Relaxed structures: YInO3

In YInO3, one In atom in 6 was replaced by Si or Pb. All runs used one cell of 30 atoms, in which the atoms and the lattice relaxed.

YInO3 (P63cm), relaxed in r2SCAN (our DFT code):
{"group": "P6_3cm", "cell": {"a": 6.288, "c": 12.27}, "sites": [["In", "6c", 0, 0.3334, 0.2652], ["O", "2a", 0, 0, 0.2972], ["O", "4b", "1/3", "2/3", 0.2371], ["O", "6c", 0, 0.3059, 0.094], ["O", "6c", 0, 0.3622, 0.4346], ["Y", "2a", 0, 0, 0.4949], ["Y", "4b", "1/3", "2/3", 0.0306]]}

YInO3 (P63cm), relaxed in vdW-DF2 (VASP):
{"group": "P6_3cm", "cell": {"a": 6.44, "c": 12.575}, "sites": [["In", "6c", 0, 0.3335, 0.2654], ["O", "2a", 0, 0, 0.2999], ["O", "4b", "1/3", "2/3", 0.2347], ["O", "6c", 0, 0.3054, 0.0932], ["O", "6c", 0, 0.3635, 0.4354], ["Y", "2a", 0, 0, 0.4962], ["Y", "4b", "1/3", "2/3", 0.0305]]}

YInO3 (P63cm), relaxed in HSE12s (our DFT code):
{"group": "P6_3cm", "cell": {"a": 6.253, "c": 12.194}, "sites": [["In", "6c", 0, 0.3334, 0.265], ["O", "2a", 0, 0, 0.2957], ["O", "4b", "1/3", "2/3", 0.2389], ["O", "6c", 0, 0.3071, 0.0941], ["O", "6c", 0, 0.3608, 0.4343], ["Y", "2a", 0, 0, 0.4951], ["Y", "4b", "1/3", "2/3", 0.03]]}

Si substituting for In in YInO3 (P63cm), 1 in 6, relaxed in r2SCAN (our DFT code):
30
Lattice="6.2262 0 0.0532 -3.1131 5.3904 -0.0266 0.1034 0 12.1779" pbc="T T T"
Y 3.048 1.768 0.448
Y -0.065 3.623 0.421
O 5.223 1.68 1.245
O 2.11 3.71 1.219
O 1.83 0 1.413
O 2.951 1.505 3.004
O -0.162 3.886 2.978
Si 2.1 0 3.229
In 5.192 1.79 3.28
In 2.079 3.601 3.253
O 0.379 0 3.517
O 2.367 0 4.999
O -1.01 1.92 5.247
O 2.103 3.47 5.274
Y 0.138 0 5.956
Y 3.218 1.792 6.444
Y 0.105 3.598 6.418
O -2.047 3.75 7.144
O 4.39 0 7.194
O 1.066 1.641 7.171
O 3.203 1.805 8.987
O 0.09 3.585 8.96
In 4.229 0 9.347
In 1.124 1.791 9.329
In -1.989 3.599 9.303
O 6.295 0 9.778
O 4.031 0 11.485
O 1.197 1.925 11.46
O 4.31 3.466 11.486
Y 6.299 0 12.206

Si substituting for In in YInO3 (P63cm), 1 in 6, relaxed in vdW-DF2 (VASP):
30
Lattice="6.3792 0 0.0595 -3.1896 5.5201 -0.0297 0.1157 0 12.4894" pbc="T T T"
Y -0.078 3.716 0.432
Y 3.112 1.804 0.461
O 2.156 3.794 1.248
O 5.345 1.726 1.277
O 1.861 0 1.421
O -0.175 4.004 3.035
O 3.015 1.516 3.065
Si 2.159 0 3.331
In 2.134 3.687 3.341
In 5.324 1.833 3.37
O 0.423 0 3.634
O 2.448 0 5.144
O -1.027 1.966 5.388
O 2.163 3.554 5.418
Y 0.152 0 6.124
Y 3.305 1.831 6.607
Y 0.116 3.689 6.577
O 1.103 1.68 7.339
O -2.087 3.84 7.31
O 4.505 0 7.37
O 3.287 1.847 9.191
O 0.098 3.673 9.161
In -2.033 3.683 9.541
In 4.341 0 9.595
In 1.157 1.837 9.571
O 6.457 0 10.062
O 4.133 0 11.796
O 1.233 1.976 11.762
O 4.423 3.544 11.792
Y 6.467 0 12.544

Si substituting for In in YInO3 (P63cm), 1 in 6, relaxed in r2SCAN+rVV10 (our DFT code):
30
Lattice="6.2057 0 0.0525 -3.1029 5.3732 -0.0262 0.1019 0 12.1541" pbc="T T T"
Y 3.039 1.763 0.447
Y -0.064 3.61 0.421
O 5.209 1.67 1.247
O 2.106 3.703 1.221
O 1.82 0 1.415
O 2.944 1.505 2.997
O -0.159 3.868 2.97
Si 2.092 0 3.222
In 2.072 3.589 3.247
In 5.175 1.784 3.274
O 0.372 0 3.512
O 2.363 0 4.985
O -1.01 1.919 5.234
O 2.093 3.455 5.26
Y 0.135 0 5.944
Y 3.206 1.786 6.435
Y 0.103 3.587 6.408
O -2.044 3.74 7.127
O 4.379 0 7.176
O 1.059 1.633 7.153
O 0.088 3.574 8.936
O 3.191 1.799 8.962
In 4.215 0 9.329
In 1.119 1.786 9.311
In -1.984 3.587 9.285
O 6.274 0 9.764
O 1.193 1.923 11.442
O 4.015 0 11.465
O 4.296 3.45 11.468
Y 6.278 0 12.178

Pb substituting for In in YInO3 (P63cm), 1 in 6, spin-polarized, relaxed in r2SCAN (our DFT code):
30
Lattice="6.3241 0 -0.0231 -3.1621 5.4788 0.0115 -0.045 0 12.3546" pbc="T T T"
Y 3.2 1.848 0.335
Y 0.038 3.631 0.347
O 1.975 0 1.05
O -0.943 1.659 1.143
O 2.219 3.82 1.131
O 3.208 1.909 2.849
O 0.046 3.57 2.861
Pb 2.09 0 3.273
In -1.06 1.833 3.281
In 2.102 3.646 3.269
O 6.18 0 3.723
O 5.128 2.012 5.365
O 1.966 3.467 5.377
O 2.236 0 5.485
Y 6.258 0 6.132
Y 3.124 1.845 6.584
Y -0.038 3.633 6.595
O 4.354 0 7.339
O 4.082 3.803 7.347
O 0.92 1.676 7.358
O 3.127 1.827 9.098
O -0.035 3.652 9.11
In 4.181 0 9.437
In 1.021 1.825 9.453
In -2.141 3.654 9.465
O -0.032 0 9.845
O 4.01 0 11.511
O 1.119 1.993 11.527
O -2.043 3.486 11.538
Y 6.277 0 12.242

Pb substituting for In in YInO3 (P63cm), 1 in 6, spin-polarized, relaxed in PBEsol (our DFT code):
30
Lattice="6.3023 0 -0.0217 -3.1511 5.4598 0.0108 -0.0422 0 12.3103" pbc="T T T"
Y 3.186 1.84 0.338
Y 0.035 3.62 0.348
O 1.966 0 1.037
O -0.941 1.654 1.132
O 2.211 3.806 1.121
O 3.195 1.897 2.821
O 0.043 3.563 2.832
Pb 2.083 0 3.264
In -1.056 1.827 3.272
In 2.095 3.632 3.262
O 6.17 0 3.727
O 5.112 2.004 5.357
O 1.96 3.456 5.368
O 2.231 0 5.475
Y 6.241 0 6.115
Y 3.114 1.836 6.564
Y -0.037 3.623 6.575
O 4.343 0 7.307
O 0.918 1.67 7.324
O 4.069 3.79 7.313
O 3.118 1.82 9.044
O -0.033 3.64 9.055
In 4.168 0 9.407
In 1.02 1.819 9.422
In -2.132 3.64 9.433
O -0.029 0 9.829
O 3.996 0 11.48
O 1.117 1.989 11.495
O -2.034 3.471 11.506
Y 6.26 0 12.203

Pb substituting for In in YInO3 (P63cm), 1 in 6, spin-polarized, relaxed in vdW-DF2 (VASP):
30
Lattice="6.4803 0 -0.0246 -3.2401 5.6163 0.0123 -0.0479 0 12.6733" pbc="T T T"
Y 3.28 1.895 0.34
Y 0.04 3.721 0.352
O 2.024 0 1.051
O 2.275 3.922 1.147
O -0.965 1.694 1.159
O 3.293 1.97 2.889
O 0.053 3.647 2.901
Pb 2.143 0 3.362
In -1.087 1.878 3.37
In 2.153 3.738 3.358
O 6.322 0 3.86
O 5.248 2.073 5.516
O 2.008 3.543 5.528
O 2.295 0 5.653
Y 6.413 0 6.31
Y 3.2 1.892 6.754
Y -0.041 3.724 6.766
O 4.468 0 7.52
O 0.936 1.717 7.541
O 4.176 3.9 7.528
O 3.203 1.872 9.3
O -0.037 3.744 9.312
In 4.282 0 9.682
In 1.045 1.872 9.701
In -2.195 3.745 9.713
O -0.032 0 10.136
O 4.1 0 11.814
O 1.15 2.056 11.832
O -2.091 3.561 11.844
Y 6.429 0 12.57

Pb substituting for In in YInO3 (P63cm), 1 in 6, spin-polarized, relaxed in r2SCAN+rVV10 (our DFT code):
30
Lattice="6.3039 0 -0.0236 -3.152 5.4613 0.0118 -0.0458 0 12.3287" pbc="T T T"
Y 3.189 1.841 0.336
Y 0.037 3.621 0.347
O 1.966 0 1.048
O -0.938 1.651 1.142
O 2.214 3.81 1.13
O 3.196 1.899 2.84
O 0.044 3.562 2.852
Pb 2.081 0 3.267
In -1.056 1.828 3.274
In 2.096 3.633 3.262
O 6.161 0 3.717
O 5.109 2.008 5.353
O 1.957 3.453 5.365
O 2.231 0 5.472
Y 6.238 0 6.116
Y 3.113 1.839 6.57
Y -0.039 3.623 6.582
O 4.342 0 7.324
O 0.915 1.668 7.342
O 4.067 3.794 7.331
O 3.117 1.821 9.076
O -0.035 3.64 9.088
In 4.167 0 9.418
In 1.018 1.819 9.434
In -2.134 3.642 9.446
O -0.032 0 9.826
O 3.993 0 11.487
O 1.117 1.989 11.503
O -2.035 3.472 11.515
Y -0.046 0 12.238

Pb substituting for In in YInO3 (P63cm), 1 in 6, spin-polarized, relaxed in HSE06 (our DFT code):
30
Lattice="6.3172 0 -0.0235 -3.1586 5.4746 0.0117 -0.0458 0 12.3162" pbc="T T T"
Y 3.198 1.848 0.334
Y 0.039 3.626 0.346
O 1.975 0 1.048
O -0.945 1.658 1.135
O 2.214 3.817 1.123
O 3.209 1.918 2.841
O 0.05 3.556 2.852
Pb 2.093 0 3.263
In -1.059 1.83 3.268
In 2.099 3.645 3.256
O 6.164 0 3.709
O 5.125 2.009 5.349
O 1.966 3.465 5.361
O 2.229 0 5.472
Y 6.249 0 6.114
Y 3.121 1.846 6.56
Y -0.038 3.628 6.572
O 4.346 0 7.316
O 0.919 1.679 7.336
O 4.077 3.795 7.325
O 3.123 1.825 9.078
O -0.035 3.649 9.09
In 4.175 0 9.407
In 1.02 1.824 9.424
In -2.139 3.651 9.436
O -0.032 0 9.808
O 4.011 0 11.473
O 1.114 1.988 11.49
O -2.045 3.486 11.502
Y 6.267 0 12.205
